Computed properties of WSn3S7Te (Pm)

WSn3S7Te was modelled from WMo3S7Te (Pm; itself made from MoS2 by substitution) by replacing Mo by Sn.

How was it computed?
We optimised the atoms and lattice with plane-wave r2SCAN+rVV10 in VASP, keeping the symmetry. We then ran the hybrid HSE06 (VASP) on the result. For comparison we relaxed it with rev-vdW-DF2 (VASP).

Computing times, on virtual CPUs of a shared Intel Xeon server
Method | k-points | One run
r2SCAN+rVV10 (VASP) | 6×10×3 | 2.7 min on 16 CPUs
rev-vdW-DF2 (VASP) | 6×10×3 | 2.2 min on 8 CPUs
HSE06 (VASP) | 6×10×4 | 1.8 h on 16 CPUs
One run is the wall time to compute the 12-atom cell from scratch, at fixed geometry with those k-points, plus any analysis of its bands, orbitals and charges, which differs between methods. HSE06 (VASP) takes its exact exchange from every second k-point along each axis.

An atom moved by 1.0 Å as the cell relaxed, so its bonds may not be those that it was built with. The cell's proportions changed by 31% as it relaxed. The formation energy's elemental references include the S8 molecule. HSE06 tends to make a metal's bands too wide and its moments too large, so a GGA is often nearer to measurement. The density of states is a broadened average over interpolated bands, and can be 20% or more from the value at the Fermi level itself.

Where are the atoms?
data_WSn3S7Te
_symmetry_space_group_name_H-M 'Pm'
_symmetry_Int_Tables_number 6
_cell_length_a 6.437
_cell_length_b 3.575
_cell_length_c 12.476
_cell_angle_alpha 90
_cell_angle_beta 100.18
_cell_angle_gamma 90
loop_
_atom_site_label
_atom_site_fract_x
_atom_site_fract_y
_atom_site_fract_z
S1 0.7792 0.5 0.6223
S2 0.0656 0.5 0.3769
S3 0.3171 0.5 0.136
S4 0.3478 0 0.6126
S5 0.5648 0 0.3758
S6 0.452 0 0.8649
S7 0.8171 0 0.1369
Sn1 0.6914 0.5 0.2567
Sn2 0.2092 0.5 0.7434
Sn3 0.1912 0 0.2567
Te1 0.886 0.5 0.8861
W1 0.6787 0 0.7317

What does the calculation predict?
Property | Method and value
Formation energy (eV/atom) | r2SCAN+rVV10 gives −0.419, rev-vdW-DF2 gives −0.390
Volume per atom (Å³) | r2SCAN+rVV10 gives 23.55, rev-vdW-DF2 gives 23.50
Density of states within 0.4 eV of E_F (states/eV per atom) | r2SCAN+rVV10 gives 0.20, HSE06 gives 0.13, rev-vdW-DF2 gives 0.28

It has no band gap in r2SCAN+rVV10, and the states at the Fermi level are mainly W d and S p. It has none in HSE06 either.